Relaxed structures: ZnSnSb2

In ZnSnSb2, one Zn atom in 8 was replaced by Li or Cd. All runs used one cell of 32 atoms, in which the atoms and the lattice relaxed.

Li substituting for Zn in ZnSnSb2 (I-42d), 1 in 8, relaxed in r2SCAN (VASP):
{"group": "I-4", "cell": {"a": 8.907, "c": 25.469}, "sites": [["Li", "2b", 0, 0, 0.5], ["Sb", "8g", 0.0125, 0.7645, 0.4369], ["Sb", "8g", 0.0127, 0.2647, 0.6867], ["Sb", "8g", 0.0132, 0.7619, 0.938], ["Sb", "8g", 0.0142, 0.2611, 0.1884], ["Sn", "4e", 0, 0, 0.2516], ["Sn", "4f", 0, 0.5, 0.0023], ["Sn", "8g", 0.2472, 0.7493, 0.1249], ["Zn", "2a", 0, 0, 0], ["Zn", "2c", 0, 0.5, 0.25], ["Zn", "2d", 0, 0.5, 0.75], ["Zn", "8g", 0.2483, 0.2512, 0.1247]]}

Li substituting for Zn in ZnSnSb2 (I-42d), 1 in 8, relaxed in PBEsol (VASP):
{"group": "I-4", "cell": {"a": 8.852, "c": 25.336}, "sites": [["Li", "2b", 0, 0, 0.5], ["Sb", "8g", 0.0136, 0.7663, 0.437], ["Sb", "8g", 0.0139, 0.2658, 0.6866], ["Sb", "8g", 0.0141, 0.7626, 0.938], ["Sb", "8g", 0.0149, 0.2619, 0.1884], ["Sn", "4e", 0, 0, 0.2517], ["Sn", "4f", 0, 0.5, 0.0024], ["Sn", "8g", 0.2475, 0.7492, 0.1248], ["Zn", "2a", 0, 0, 0], ["Zn", "2c", 0, 0.5, 0.25], ["Zn", "2d", 0, 0.5, 0.75], ["Zn", "8g", 0.2478, 0.2511, 0.1247]]}

Cd substituting for Zn in ZnSnSb2 (I-42d), 1 in 8, relaxed in r2SCAN (VASP):
{"group": "I-4", "cell": {"a": 8.986, "c": 25.374}, "sites": [["Cd", "2b", 0, 0, 0.5], ["Sb", "8g", 0.0117, 0.2643, 0.6869], ["Sb", "8g", 0.0126, 0.763, 0.9379], ["Sb", "8g", 0.0129, 0.2598, 0.1891], ["Sb", "8g", 0.014, 0.7528, 0.4338], ["Sn", "4e", 0, 0, 0.2521], ["Sn", "4f", 0, 0.5, 0.0005], ["Sn", "8g", 0.2472, 0.7524, 0.1257], ["Zn", "2a", 0, 0, 0], ["Zn", "2c", 0, 0.5, 0.25], ["Zn", "2d", 0, 0.5, 0.75], ["Zn", "8g", 0.2452, 0.7521, 0.8736]]}

Cd substituting for Zn in ZnSnSb2 (I-42d), 1 in 8, relaxed in PBEsol (VASP):
{"group": "I-4", "cell": {"a": 8.943, "c": 25.21}, "sites": [["Cd", "2b", 0, 0, 0.5], ["Sb", "8g", 0.0125, 0.2652, 0.6869], ["Sb", "8g", 0.0135, 0.7638, 0.9379], ["Sb", "8g", 0.0139, 0.2608, 0.1891], ["Sb", "8g", 0.015, 0.7539, 0.4338], ["Sn", "4e", 0, 0, 0.2521], ["Sn", "4f", 0, 0.5, 0.0005], ["Sn", "8g", 0.2472, 0.7524, 0.1257], ["Zn", "2a", 0, 0, 0], ["Zn", "2c", 0, 0.5, 0.25], ["Zn", "2d", 0, 0.5, 0.75], ["Zn", "8g", 0.2451, 0.7518, 0.8736]]}
